Relaxed structures: Ca2HgBr6

One point defect at a time was put into Ca2HgBr6: Ca vacancy; Hg-on-Ca antisite; Br vacancy (next to 1 Ca and 2 Hg). The perfect cell has 27 atoms. Its lattice was held, and the atoms relaxed.

Ca2HgBr6 (C2/m), relaxed in vdW-DF3-opt2 (Quantum ESPRESSO):
{"group": "C2/m", "cell": {"a": 14.371, "b": 4.166, "c": 9.552, "beta": 101.86}, "sites": [["Br", "4i", 0.0219, 0, 0.3053], ["Br", "4i", 0.139, 0.5, 0.0218], ["Br", "4i", 0.1955, 0.5, 0.6399], ["Ca", "4i", 0.1633, 0.5, 0.331], ["Hg", "2a", 0, 0, 0]]}

A neutral Ca vacancy in Ca2HgBr6 (C2/m), 27-atom cell, spin-polarized, relaxed in r2SCAN+D3(BJ) (our DFT code):
26
Lattice="-7.2184 -6.2498 -0.5186 7.2184 -6.2498 0.5186 -2.6661 0 9.2075" pbc="T T T"
Br 1.897 -10.361 0.435
Br 1.897 -6.305 0.435
Br 2.144 -2.083 0.389
Br -7.714 -6.337 2.201
Ca -5.682 -8.333 2.695
Br -0.656 -8.333 2.746
Br -0.495 -4.079 2.719
Br -3.847 -6.132 3.13
Ca 1.315 -10.382 3.269
Ca 1.315 -6.284 3.269
Br 3.372 -4.284 3.648
Br 2.992 -8.333 4.301
Br -5.993 -8.333 5.564
Br -6.514 -4.411 5.597
Ca -4.13 -6.17 5.982
Br 0.704 -6.005 6.115
Br -1.774 -12.274 6.36
Br -2.252 -8.333 6.399
Br -1.774 -4.392 6.36
Ca 3.088 -4.246 6.5
Br -4.138 -2.083 8.334
Hg -9.717 -6.308 8.656
Br -4.535 -10.518 8.819
Br -4.535 -6.148 8.819
Hg -2.757 -8.333 9.177
Hg -2.499 -4.108 9.175

A neutral Ca vacancy in Ca2HgBr6 (C2/m), 27-atom cell, spin-polarized, relaxed in rVV10 (our DFT code):
26
Lattice="-7.1442 -6.3061 -0.5706 7.1442 -6.3061 0.5706 -2.5733 0 9.2213" pbc="T T T"
Br 1.974 -10.445 0.448
Br 1.974 -6.372 0.448
Br 2.136 -2.102 0.384
Br -7.667 -6.381 2.194
Br -0.633 -8.408 2.822
Br -0.522 -4.129 2.765
Br -3.751 -6.212 3.089
Ca 1.521 -2.102 3.235
Ca 1.348 -10.483 3.286
Ca 1.348 -6.333 3.286
Br 3.394 -4.298 3.66
Br 3.071 -8.408 4.342
Br -5.942 -8.408 5.553
Br -6.331 -4.377 5.585
Ca -4.047 -6.24 5.971
Br 0.814 -6.134 6.156
Br -1.751 -12.414 6.344
Br -2.137 -8.408 6.346
Br -1.751 -4.402 6.344
Ca 3.098 -4.27 6.542
Br -4.18 -2.102 8.33
Hg -9.597 -6.355 8.601
Br -4.494 -10.583 8.838
Br -4.494 -6.234 8.838
Hg -2.614 -8.408 9.194
Hg -2.453 -4.155 9.172

A neutral Hg-on-Ca antisite in Ca2HgBr6 (C2/m), 27-atom cell, relaxed in r2SCAN+D3(BJ) (our DFT code):
27
Lattice="-7.2184 -6.2498 -0.5186 7.2184 -6.2498 0.5186 -2.6661 0 9.2075" pbc="T T T"
Hg 0.004 -8.333 0
Br 1.913 -10.415 0.346
Br 1.913 -6.251 0.346
Br 1.921 -2.083 0.347
Br -7.675 -6.249 2.269
Br -0.462 -8.333 2.804
Br -0.457 -4.167 2.788
Br -3.788 -6.243 3.143
Ca 1.495 -10.408 3.223
Ca 1.495 -6.258 3.223
Ca 1.492 -2.083 3.218
Br 3.46 -8.333 3.674
Br 3.431 -4.173 3.662
Br -6.091 -8.333 5.569
Br -6.112 -4.128 5.581
Ca -4.165 -6.224 6.009
Hg -4.172 -2.083 5.98
Br 1.107 -6.288 6.099
Br -2.222 -8.333 6.408
Br -2.217 -4.109 6.391
Ca 3.053 -4.192 6.528
Br 5.001 -6.308 6.91
Br -4.573 -2.083 8.783
Br -4.573 -10.424 8.874
Br -4.573 -6.242 8.874
Hg -2.657 -4.157 9.187
Hg -2.657 -0.009 9.187

A neutral Hg-on-Ca antisite in Ca2HgBr6 (C2/m), 27-atom cell, relaxed in rVV10 (our DFT code):
27
Lattice="-7.1442 -6.3061 -0.5706 7.1442 -6.3061 0.5706 -2.5733 0 9.2213" pbc="T T T"
Hg -0.005 -8.408 0.004
Br 1.965 -10.505 0.362
Br 1.965 -6.311 0.362
Br 1.982 -2.102 0.364
Br -7.62 -6.309 2.278
Br -0.476 -4.201 2.849
Br -0.487 -8.408 2.866
Br -3.696 -6.295 3.108
Ca 1.497 -2.102 3.249
Ca 1.489 -10.505 3.251
Ca 1.489 -6.312 3.251
Br 3.476 -8.408 3.642
Br 3.448 -4.215 3.679
Br -6.013 -8.408 5.568
Br -6.059 -4.193 5.572
Hg -4.081 -2.102 5.944
Ca -4.072 -10.533 5.995
Ca -4.072 -6.284 5.995
Br 1.085 -6.317 6.142
Br -2.11 -8.408 6.367
Br -2.089 -4.166 6.355
Br 5.055 -6.344 6.926
Hg -9.7 -6.314 8.637
Br -4.52 -2.102 8.804
Br -4.534 -10.521 8.877
Br -4.534 -6.296 8.877
Hg -2.556 -4.196 9.207

A neutral Br vacancy (next to 1 Ca and 2 Hg) in Ca2HgBr6 (C2/m), 27-atom cell, relaxed in r2SCAN+D3(BJ) (our DFT code):
26
Lattice="-7.2184 -6.2498 -0.5186 7.2184 -6.2498 0.5186 -2.6661 0 9.2075" pbc="T T T"
Hg -7.084 -6.155 -0.494
Hg -0.039 -8.333 0.019
Hg 0.135 -4.261 0.025
Br 1.94 -2.083 0.333
Br 1.999 -10.269 0.391
Br 1.999 -6.397 0.391
Br -7.743 -6.27 2.342
Br -0.536 -8.333 2.847
Br -0.524 -4.146 2.861
Br -3.84 -6.231 3.13
Ca 1.406 -10.424 3.216
Ca 1.406 -6.242 3.216
Ca 1.454 -2.083 3.211
Br 3.403 -8.333 3.507
Br 3.378 -4.185 3.648
Br -6.105 -8.333 5.573
Br -6.053 -4.096 5.606
Ca -4.025 -2.083 5.78
Ca -4.163 -10.415 6.007
Ca -4.163 -6.251 6.007
Br 1.165 -6.32 6.124
Br -2.187 -4.161 6.346
Br -2.215 -8.333 6.399
Br 5.031 -6.255 6.864
Br -4.602 -10.409 8.878
Br -4.602 -6.257 8.878

A neutral Br vacancy (next to 1 Ca and 2 Hg) in Ca2HgBr6 (C2/m), 27-atom cell, relaxed in rVV10 (our DFT code):
26
Lattice="-7.1442 -6.3061 -0.5706 7.1442 -6.3061 0.5706 -2.5733 0 9.2213" pbc="T T T"
Hg -7.034 -6.257 -0.549
Hg -0.044 -8.408 0.025
Hg 0.11 -4.253 0.021
Br 2.034 -10.38 0.397
Br 2.034 -6.436 0.397
Br 2.046 -2.102 0.353
Br -7.685 -6.339 2.338
Br -0.558 -8.408 2.904
Br -0.541 -4.171 2.909
Br -3.746 -6.281 3.107
Ca 1.406 -10.52 3.232
Ca 1.406 -6.296 3.232
Ca 1.474 -2.102 3.239
Br 3.417 -8.408 3.507
Br 3.398 -4.229 3.678
Br -6.028 -8.408 5.566
Br -5.98 -4.128 5.595
Ca -3.934 -2.102 5.749
Ca -4.079 -10.514 6.005
Ca -4.079 -6.303 6.005
Br 1.164 -6.382 6.166
Br -2.074 -4.195 6.315
Br -2.117 -8.408 6.367
Br 5.07 -6.315 6.886
Br -4.573 -10.525 8.888
Br -4.573 -6.291 8.888

A neutral Br vacancy (next to 1 Ca and 2 Hg) in Ca2HgBr6 (C2/m), 27-atom cell, relaxed in vdW-DF3-opt2 (Quantum ESPRESSO):
26
Lattice="-7.1663 -6.2488 -0.5233 7.1663 -6.2488 0.5233 -2.6388 0 9.1806" pbc="T T T"
Hg -7.052 -6.185 -0.499
Hg -0.043 -8.332 0.022
Hg 0.115 -4.23 0.025
Br 2.001 -2.083 0.339
Br 2.009 -10.281 0.386
Br 2.009 -6.382 0.386
Br -7.705 -6.278 2.354
Br -0.554 -8.332 2.871
Br -0.539 -4.137 2.877
Br -3.797 -6.227 3.116
Ca 1.393 -10.424 3.202
Ca 1.393 -6.239 3.202
Ca 1.454 -2.083 3.207
Br 3.39 -8.332 3.484
Br 3.37 -4.188 3.64
Br -6.066 -8.332 5.56
Br -6.015 -4.093 5.588
Ca -3.985 -2.083 5.748
Ca -4.126 -10.415 5.991
Ca -4.126 -6.248 5.991
Br 1.151 -6.321 6.111
Br -2.14 -4.161 6.306
Br -2.178 -8.332 6.355
Br 5.026 -6.253 6.829
Br -4.607 -10.422 8.856
Br -4.607 -6.241 8.856
